Relaxed structures: ScGaAl2N4

Hydrostatic pressure was applied to ScGaAl2N4. The atoms and the lattice relaxed at each pressure.

ScGaAl2N4 (Cmmm), relaxed in r2SCAN+rVV10 (VASP):
{"group": "Cmmm", "cell": {"a": 5.948, "b": 8.415, "c": 2.997}, "sites": [["Al", "4f", 0.25, 0.25, 0.5], ["Ga", "2a", 0, 0, 0], ["N", "4h", 0.2417, 0, 0.5], ["N", "4i", 0, 0.2446, 0], ["Sc", "2b", 0, 0.5, 0]]}

ScGaAl2N4 (Cmmm), at 4 GPa, relaxed in r2SCAN (VASP):
{"group": "Cmmm", "cell": {"a": 5.925, "b": 8.383, "c": 2.986}, "sites": [["Al", "4f", 0.25, 0.25, 0.5], ["Ga", "2a", 0, 0, 0], ["N", "4h", 0.2416, 0, 0.5], ["N", "4i", 0, 0.2446, 0], ["Sc", "2b", 0, 0.5, 0]]}

ScGaAl2N4 (Cmmm), at 4 GPa, relaxed in PBEsol (VASP):
{"group": "Cmmm", "cell": {"a": 5.914, "b": 8.365, "c": 2.985}, "sites": [["Al", "4f", 0.25, 0.25, 0.5], ["Ga", "2a", 0, 0, 0], ["N", "4h", 0.2425, 0, 0.5], ["N", "4i", 0, 0.2447, 0], ["Sc", "2b", 0, 0.5, 0]]}

ScGaAl2N4 (Cmmm), at 4 GPa, relaxed in r2SCAN+rVV10 (VASP):
{"group": "Cmmm", "cell": {"a": 5.917, "b": 8.373, "c": 2.981}, "sites": [["Al", "4f", 0.25, 0.25, 0.5], ["Ga", "2a", 0, 0, 0], ["N", "4h", 0.2415, 0, 0.5], ["N", "4i", 0, 0.2446, 0], ["Sc", "2b", 0, 0.5, 0]]}

ScGaAl2N4 (Cmmm), at 8 GPa, relaxed in r2SCAN (VASP):
{"group": "Cmmm", "cell": {"a": 5.895, "b": 8.344, "c": 2.971}, "sites": [["Al", "4f", 0.25, 0.25, 0.5], ["Ga", "2a", 0, 0, 0], ["N", "4h", 0.2415, 0, 0.5], ["N", "4i", 0, 0.2447, 0], ["Sc", "2b", 0, 0.5, 0]]}

ScGaAl2N4 (Cmmm), at 8 GPa, relaxed in PBEsol (VASP):
{"group": "Cmmm", "cell": {"a": 5.883, "b": 8.326, "c": 2.969}, "sites": [["Al", "4f", 0.25, 0.25, 0.5], ["Ga", "2a", 0, 0, 0], ["N", "4h", 0.2424, 0, 0.5], ["N", "4i", 0, 0.2448, 0], ["Sc", "2b", 0, 0.5, 0]]}

ScGaAl2N4 (Cmmm), at 8 GPa, relaxed in r2SCAN+rVV10 (VASP):
{"group": "Cmmm", "cell": {"a": 5.886, "b": 8.335, "c": 2.967}, "sites": [["Al", "4f", 0.25, 0.25, 0.5], ["Ga", "2a", 0, 0, 0], ["N", "4h", 0.2414, 0, 0.5], ["N", "4i", 0, 0.2447, 0], ["Sc", "2b", 0, 0.5, 0]]}

ScGaAl2N4 (Cmmm), at 12 GPa, relaxed in r2SCAN (VASP):
{"group": "Cmmm", "cell": {"a": 5.867, "b": 8.307, "c": 2.958}, "sites": [["Al", "4f", 0.25, 0.25, 0.5], ["Ga", "2a", 0, 0, 0], ["N", "4h", 0.2414, 0, 0.5], ["N", "4i", 0, 0.2447, 0], ["Sc", "2b", 0, 0.5, 0]]}

ScGaAl2N4 (Cmmm), at 12 GPa, relaxed in PBEsol (VASP):
{"group": "Cmmm", "cell": {"a": 5.854, "b": 8.288, "c": 2.955}, "sites": [["Al", "4f", 0.25, 0.25, 0.5], ["Ga", "2a", 0, 0, 0], ["N", "4h", 0.2423, 0, 0.5], ["N", "4i", 0, 0.2448, 0], ["Sc", "2b", 0, 0.5, 0]]}

ScGaAl2N4 (Cmmm), at 12 GPa, relaxed in r2SCAN+rVV10 (VASP):
{"group": "Cmmm", "cell": {"a": 5.858, "b": 8.298, "c": 2.954}, "sites": [["Al", "4f", 0.25, 0.25, 0.5], ["Ga", "2a", 0, 0, 0], ["N", "4h", 0.2413, 0, 0.5], ["N", "4i", 0, 0.2447, 0], ["Sc", "2b", 0, 0.5, 0]]}

ScGaAl2N4 (Cmmm), at 16 GPa, relaxed in r2SCAN (VASP):
{"group": "Cmmm", "cell": {"a": 5.841, "b": 8.272, "c": 2.945}, "sites": [["Al", "4f", 0.25, 0.25, 0.5], ["Ga", "2a", 0, 0, 0], ["N", "4h", 0.2413, 0, 0.5], ["N", "4i", 0, 0.2447, 0], ["Sc", "2b", 0, 0.5, 0]]}

ScGaAl2N4 (Cmmm), at 16 GPa, relaxed in PBEsol (VASP):
{"group": "Cmmm", "cell": {"a": 5.827, "b": 8.252, "c": 2.942}, "sites": [["Al", "4f", 0.25, 0.25, 0.5], ["Ga", "2a", 0, 0, 0], ["N", "4h", 0.2422, 0, 0.5], ["N", "4i", 0, 0.2448, 0], ["Sc", "2b", 0, 0.5, 0]]}

ScGaAl2N4 (Cmmm), at 16 GPa, relaxed in r2SCAN+rVV10 (VASP):
{"group": "Cmmm", "cell": {"a": 5.832, "b": 8.263, "c": 2.941}, "sites": [["Al", "4f", 0.25, 0.25, 0.5], ["Ga", "2a", 0, 0, 0], ["N", "4h", 0.2413, 0, 0.5], ["N", "4i", 0, 0.2447, 0], ["Sc", "2b", 0, 0.5, 0]]}
